Relaxed structures: BaSi2

In BaSi2, one Si atom in 16 (site 2 of 3) was replaced by Mn, Ni or Cu. All runs used one cell of 24 atoms, in which the atoms and the lattice relaxed.

BaSi2 (Pnma), relaxed in vdW-DF3-opt1 (Quantum ESPRESSO):
{"group": "Pnma", "cell": {"a": 8.863, "b": 6.668, "c": 11.432}, "sites": [["Ba", "4c", 0.016, 0.25, 0.1907], ["Ba", "4c", 0.1617, 0.75, 0.4054], ["Si", "4c", 0.083, 0.75, 0.0918], ["Si", "4c", 0.1946, 0.25, 0.4639], ["Si", "8d", 0.1906, 0.0694, 0.6462]]}

BaSi2 (Pnma), relaxed in r2SCAN+rVV10 (our DFT code):
{"group": "Pnma", "cell": {"a": 8.948, "b": 6.724, "c": 11.546}, "sites": [["Ba", "4c", 0.0146, 0.25, 0.1923], ["Ba", "4c", 0.1605, 0.75, 0.4049], ["Si", "4c", 0.0851, 0.75, 0.0899], ["Si", "4c", 0.197, 0.25, 0.466], ["Si", "8d", 0.1935, 0.0725, 0.6447]]}

BaSi2 (Pnma), relaxed in HISS (our DFT code):
{"group": "Pnma", "cell": {"a": 8.984, "b": 6.737, "c": 11.564}, "sites": [["Ba", "4c", 0.0138, 0.25, 0.1923], ["Ba", "4c", 0.1569, 0.75, 0.4044], ["Si", "4c", 0.086, 0.75, 0.0893], ["Si", "4c", 0.1984, 0.25, 0.4671], ["Si", "8d", 0.1952, 0.0738, 0.6445]]}

Mn substituting for Si (site 2 of 3) in BaSi2 (Pnma), 1 in 16, spin-polarized, relaxed in r2SCAN (our DFT code):
24
Lattice="0 -6.8544 0 -8.8805 0 0.2819 0.368 0 -11.6087" pbc="T T T"
Si -5.768 -1.714 -11.129
Ba -5.194 -5.141 -10.465
Si -2.238 -6.334 -9.61
Mn 0.028 -5.141 -9.611
Si -2.238 -3.947 -9.61
Ba 0.137 -1.714 -9.602
Ba -4.38 -1.714 -8.015
Si -7.187 -6.357 -7.518
Si -7.187 -3.924 -7.518
Si -5.202 -5.141 -6.907
Ba -1.531 -5.141 -6.595
Si -1.668 -1.714 -6.062
Si -7.134 -5.141 -5.452
Si -3.663 -1.714 -4.716
Ba -7.405 -1.714 -4.613
Si -1.709 -2.895 -3.974
Si -1.709 -0.532 -3.974
Ba -4.303 -5.141 -3.516
Ba -8.652 -5.141 -2.001
Si -6.081 -2.905 -1.591
Si -6.081 -0.522 -1.591
Si -8.065 -1.714 -0.945
Ba -2.931 -1.714 -0.938
Si -1.989 -5.141 0.033

Mn substituting for Si (site 2 of 3) in BaSi2 (Pnma), 1 in 16, spin-polarized, relaxed in PBEsol (our DFT code):
24
Lattice="0 -6.7149 0 -8.678 0 0.2816 0.3676 0 -11.3395" pbc="T T T"
Si -5.609 -1.679 -10.846
Ba -5.161 -5.036 -10.192
Ba 0.115 -1.679 -9.451
Si -2.21 -6.22 -9.352
Si -2.21 -3.852 -9.352
Mn -0.006 -5.036 -9.316
Ba -4.348 -1.679 -7.767
Si -7.1 -6.258 -7.362
Si -7.1 -3.815 -7.362
Si -5.081 -5.036 -6.762
Ba -1.51 -5.036 -6.403
Si -1.585 -1.679 -5.969
Si -6.993 -5.036 -5.273
Si -3.567 -1.679 -4.556
Ba -7.185 -1.679 -4.545
Si -1.581 -2.858 -3.862
Si -1.581 -0.499 -3.862
Ba -4.158 -5.036 -3.453
Ba -8.392 -5.036 -1.94
Si -5.894 -2.87 -1.587
Si -5.894 -0.487 -1.587
Si -7.904 -1.679 -0.989
Ba -2.845 -1.679 -0.935
Si -1.925 -5.036 0.026

Mn substituting for Si (site 2 of 3) in BaSi2 (Pnma), 1 in 16, spin-polarized, relaxed in r2SCAN+rVV10 (our DFT code):
24
Lattice="0 -6.8231 0 -8.8234 0 0.2712 0.3548 0 -11.5092" pbc="T T T"
Si -5.743 -1.706 -11.027
Ba -5.197 -5.117 -10.38
Mn 0.013 -5.117 -9.551
Si -2.252 -6.31 -9.53
Si -2.252 -3.925 -9.53
Ba 0.113 -1.706 -9.516
Ba -4.375 -1.706 -7.939
Si -7.153 -6.333 -7.458
Si -7.153 -3.902 -7.458
Si -5.166 -5.117 -6.846
Ba -1.534 -5.117 -6.536
Si -1.646 -1.706 -6.033
Si -7.099 -5.117 -5.391
Si -3.636 -1.706 -4.67
Ba -7.339 -1.706 -4.587
Si -1.677 -2.885 -3.942
Si -1.677 -0.526 -3.942
Ba -4.256 -5.117 -3.478
Ba -8.582 -5.117 -1.991
Si -6.036 -2.896 -1.588
Si -6.036 -0.516 -1.588
Si -8.024 -1.706 -0.952
Ba -2.904 -1.706 -0.93
Si -2.012 -5.117 0.006

Mn substituting for Si (site 2 of 3) in BaSi2 (Pnma), 1 in 16, spin-polarized, relaxed in HSE06 (our DFT code):
24
Lattice="0 -6.8456 0 -8.8855 0 0.2613 0.344 0 -11.5236" pbc="T T T"
Si -5.82 -1.711 -11.044
Ba -5.187 -5.134 -10.414
Mn 0.028 -5.134 -9.61
Si -2.282 -6.332 -9.547
Si -2.282 -3.937 -9.547
Ba 0.094 -1.711 -9.497
Ba -4.395 -1.711 -7.962
Si -7.165 -6.357 -7.472
Si -7.165 -3.911 -7.472
Si -5.19 -5.134 -6.857
Ba -1.52 -5.134 -6.563
Si -1.67 -1.711 -6.036
Si -7.137 -5.134 -5.415
Si -3.664 -1.711 -4.683
Ba -7.433 -1.711 -4.573
Si -1.707 -2.893 -3.945
Si -1.707 -0.53 -3.945
Ba -4.297 -5.134 -3.485
Ba -8.664 -5.134 -1.996
Si -6.105 -2.903 -1.593
Si -6.105 -0.52 -1.593
Si -8.093 -1.711 -0.947
Ba -2.964 -1.711 -0.934
Si -2.067 -5.134 -0.016

Mn substituting for Si (site 2 of 3) in BaSi2 (Pnma), 1 in 16, spin-polarized, relaxed in HISS (our DFT code):
24
Lattice="0 -6.8514 0 -8.8867 0 0.257 0.338 0 -11.5349" pbc="T T T"
Si -5.833 -1.713 -11.063
Ba -5.179 -5.139 -10.43
Si -2.286 -6.33 -9.569
Mn 0.035 -5.139 -9.639
Si -2.286 -3.947 -9.569
Ba 0.089 -1.713 -9.486
Ba -4.389 -1.713 -7.983
Si -7.15 -6.357 -7.471
Si -7.15 -3.92 -7.471
Si -5.195 -5.139 -6.856
Ba -1.521 -5.139 -6.58
Si -1.677 -1.713 -6.033
Si -7.135 -5.139 -5.432
Si -3.664 -1.713 -4.704
Ba -7.442 -1.713 -4.572
Si -1.725 -2.888 -3.958
Si -1.725 -0.538 -3.958
Ba -4.307 -5.139 -3.485
Ba -8.677 -5.139 -2.011
Si -6.118 -2.898 -1.588
Si -6.118 -0.528 -1.588
Si -8.089 -1.713 -0.935
Ba -2.965 -1.713 -0.935
Si -2.078 -5.139 -0.019

Ni substituting for Si (site 2 of 3) in BaSi2 (Pnma), 1 in 16, relaxed in r2SCAN (our DFT code):
24
Lattice="0 -6.7521 0 -8.7542 0 0.3332 0.4298 0 -11.8328" pbc="T T T"
Si -0.941 -5.064 -11.547
Si -5.506 -1.688 -11.349
Ba -5.394 -5.064 -10.532
Ba 0.212 -1.688 -9.944
Si -2.115 -6.212 -9.833
Si -2.115 -3.916 -9.833
Ni 0.06 -5.064 -9.369
Ba -4.318 -1.688 -8.134
Si -7.222 -6.268 -7.628
Si -7.222 -3.86 -7.628
Si -5.187 -5.064 -7.083
Ba -1.556 -5.064 -6.724
Si -1.653 -1.688 -6.143
Si -7.039 -5.064 -5.545
Si -3.644 -1.688 -4.792
Ba -7.285 -1.688 -4.72
Si -1.696 -2.868 -4.057
Si -1.696 -0.508 -4.057
Ba -4.276 -5.064 -3.677
Ba -8.465 -5.064 -2.125
Si -5.886 -2.881 -1.591
Si -5.886 -0.495 -1.591
Si -7.865 -1.688 -0.955
Ba -2.765 -1.688 -0.971

Ni substituting for Si (site 2 of 3) in BaSi2 (Pnma), 1 in 16, relaxed in PBEsol (our DFT code):
24
Lattice="0 -6.6226 0 -8.5978 0 0.3093 0.4015 0 -11.5272" pbc="T T T"
Si -1.045 -4.967 -11.302
Si -5.415 -1.656 -11.036
Ba -5.345 -4.967 -10.265
Ba 0.155 -1.656 -9.709
Si -2.182 -6.125 -9.566
Si -2.182 -3.809 -9.566
Ni -0.001 -4.967 -9.15
Ba -4.303 -1.656 -7.885
Si -7.143 -6.179 -7.432
Si -7.143 -3.755 -7.432
Si -5.095 -4.967 -6.897
Ba -1.555 -4.967 -6.544
Si -1.565 -1.656 -6.058
Si -6.95 -4.967 -5.346
Ba -7.115 -1.656 -4.601
Si -3.55 -1.656 -4.635
Si -1.575 -2.839 -3.954
Si -1.575 -0.473 -3.954
Ba -4.149 -4.967 -3.607
Ba -8.261 -4.967 -2.058
Si -5.748 -2.849 -1.592
Si -5.748 -0.462 -1.592
Si -7.751 -1.656 -0.993
Ba -2.714 -1.656 -0.968

Ni substituting for Si (site 2 of 3) in BaSi2 (Pnma), 1 in 16, relaxed in vdW-DF3-opt1 (Quantum ESPRESSO):
24
Lattice="0 -6.661 0 -8.6371 0 0.3112 0.4033 0 -11.5985" pbc="T T T"
Si -1.032 -4.996 -11.375
Si -5.443 -1.665 -11.095
Ba -5.397 -4.996 -10.337
Ba 0.156 -1.665 -9.75
Si -2.195 -6.157 -9.641
Si -2.195 -3.835 -9.641
Ni 0.018 -4.996 -9.209
Ba -4.318 -1.665 -7.947
Si -7.156 -6.214 -7.475
Si -7.156 -3.777 -7.475
Si -5.099 -4.996 -6.935
Ba -1.561 -4.996 -6.591
Si -1.577 -1.665 -6.098
Si -6.969 -4.996 -5.378
Si -3.58 -1.665 -4.683
Ba -7.148 -1.665 -4.629
Si -1.6 -2.853 -3.982
Si -1.6 -0.477 -3.982
Ba -4.171 -4.996 -3.611
Ba -8.308 -4.996 -2.089
Si -5.779 -2.866 -1.589
Si -5.779 -0.465 -1.589
Si -7.791 -1.665 -0.98
Ba -2.722 -1.665 -0.968

Ni substituting for Si (site 2 of 3) in BaSi2 (Pnma), 1 in 16, relaxed in r2SCAN+rVV10 (our DFT code):
24
Lattice="0 -6.7185 0 -8.699 0 0.3286 0.4246 0 -11.7358" pbc="T T T"
Si -0.974 -5.039 -11.475
Si -5.469 -1.68 -11.246
Ba -5.382 -5.039 -10.451
Ba 0.192 -1.68 -9.861
Si -2.134 -6.187 -9.752
Si -2.134 -3.891 -9.752
Ni 0.045 -5.039 -9.304
Ba -4.311 -1.68 -8.06
Si -7.185 -6.243 -7.562
Si -7.185 -3.835 -7.562
Si -5.149 -5.039 -7.017
Ba -1.56 -5.039 -6.664
Si -1.623 -1.68 -6.118
Si -7.001 -5.039 -5.479
Ba -7.216 -1.68 -4.679
Si -3.609 -1.68 -4.75
Si -1.657 -2.858 -4.029
Si -1.657 -0.501 -4.029
Ba -4.226 -5.039 -3.637
Ba -8.394 -5.039 -2.109
Si -5.839 -2.871 -1.583
Si -5.839 -0.488 -1.583
Si -7.821 -1.68 -0.956
Ba -2.738 -1.68 -0.966

Ni substituting for Si (site 2 of 3) in BaSi2 (Pnma), 1 in 16, relaxed in HSE06 (our DFT code):
24
Lattice="0 -6.732 0 -8.736 0 0.3191 0.4121 0 -11.7727" pbc="T T T"
Si -0.985 -5.049 -11.525
Si -5.512 -1.683 -11.289
Ba -5.429 -5.049 -10.478
Ba 0.17 -1.683 -9.874
Si -2.13 -6.192 -9.794
Si -2.13 -3.906 -9.794
Ni 0.057 -5.049 -9.347
Ba -4.317 -1.683 -8.089
Si -7.216 -6.253 -7.6
Si -7.216 -3.845 -7.6
Si -5.183 -5.049 -7.056
Ba -1.55 -5.049 -6.697
Si -1.647 -1.683 -6.129
Si -7.037 -5.049 -5.519
Si -3.633 -1.683 -4.759
Ba -7.279 -1.683 -4.677
Si -1.68 -2.863 -4.041
Si -1.68 -0.503 -4.041
Ba -4.261 -5.049 -3.669
Ba -8.445 -5.049 -2.125
Si -5.873 -2.876 -1.588
Si -5.873 -0.49 -1.588
Si -7.855 -1.683 -0.953
Ba -2.77 -1.683 -0.986

Cu substituting for Si (site 2 of 3) in BaSi2 (Pnma), 1 in 16, spin-polarized, relaxed in r2SCAN (our DFT code):
24
Lattice="0 -6.7632 0 -8.7767 0 0.3269 0.4207 0 -11.817" pbc="T T T"
Si -1.085 -5.072 -11.597
Si -5.562 -1.691 -11.335
Ba -5.357 -5.072 -10.573
Ba 0.183 -1.691 -9.907
Si -2.156 -6.224 -9.79
Si -2.156 -3.92 -9.79
Cu 0.1 -5.072 -9.453
Ba -4.323 -1.691 -8.132
Si -7.18 -6.294 -7.615
Si -7.18 -3.851 -7.615
Si -5.171 -5.072 -7.055
Ba -1.555 -5.072 -6.7
Si -1.649 -1.691 -6.136
Si -7.057 -5.072 -5.549
Si -3.645 -1.691 -4.795
Ba -7.302 -1.691 -4.696
Si -1.697 -2.871 -4.048
Si -1.697 -0.511 -4.048
Ba -4.282 -5.072 -3.649
Ba -8.517 -5.072 -2.09
Si -5.928 -2.883 -1.593
Si -5.928 -0.499 -1.593
Si -7.91 -1.691 -0.955
Ba -2.8 -1.691 -0.984

Cu substituting for Si (site 2 of 3) in BaSi2 (Pnma), 1 in 16, spin-polarized, relaxed in PBEsol (our DFT code):
24
Lattice="0 -6.6438 0 -8.6203 0 0.3119 0.4052 0 -11.4881" pbc="T T T"
Si -1.224 -4.983 -11.345
Si -5.459 -1.661 -10.989
Ba -5.283 -4.983 -10.285
Ba 0.143 -1.661 -9.661
Si -2.2 -6.147 -9.495
Si -2.2 -3.819 -9.495
Cu 0.038 -4.983 -9.223
Ba -4.294 -1.661 -7.861
Si -7.091 -6.207 -7.409
Si -7.091 -3.758 -7.409
Si -5.066 -4.983 -6.85
Ba -1.543 -4.983 -6.502
Si -1.556 -1.661 -6.027
Si -6.962 -4.983 -5.333
Ba -7.123 -1.661 -4.57
Si -3.545 -1.661 -4.616
Si -1.566 -2.842 -3.925
Si -1.566 -0.48 -3.925
Ba -4.144 -4.983 -3.555
Ba -8.314 -4.983 -1.998
Si -5.791 -2.853 -1.584
Si -5.791 -0.469 -1.584
Si -7.798 -1.661 -0.987
Ba -2.751 -1.661 -0.972

Cu substituting for Si (site 2 of 3) in BaSi2 (Pnma), 1 in 16, spin-polarized, relaxed in r2SCAN+rVV10 (our DFT code):
24
Lattice="0 -6.7328 0 -8.7232 0 0.3231 0.4168 0 -11.7137" pbc="T T T"
Si -1.126 -5.05 -11.523
Si -5.526 -1.683 -11.223
Ba -5.342 -5.05 -10.485
Ba 0.165 -1.683 -9.819
Si -2.169 -6.202 -9.704
Si -2.169 -3.897 -9.704
Cu 0.08 -5.05 -9.382
Ba -4.313 -1.683 -8.053
Si -7.145 -6.27 -7.547
Si -7.145 -3.829 -7.547
Si -5.134 -5.05 -6.986
Ba -1.559 -5.05 -6.638
Si -1.617 -1.683 -6.104
Si -7.022 -5.05 -5.48
Ba -7.232 -1.683 -4.655
Si -3.61 -1.683 -4.749
Si -1.658 -2.861 -4.015
Si -1.658 -0.505 -4.015
Ba -4.231 -5.05 -3.605
Ba -8.447 -5.05 -2.072
Si -5.881 -2.873 -1.582
Si -5.881 -0.493 -1.582
Si -7.868 -1.683 -0.955
Ba -2.772 -1.683 -0.976
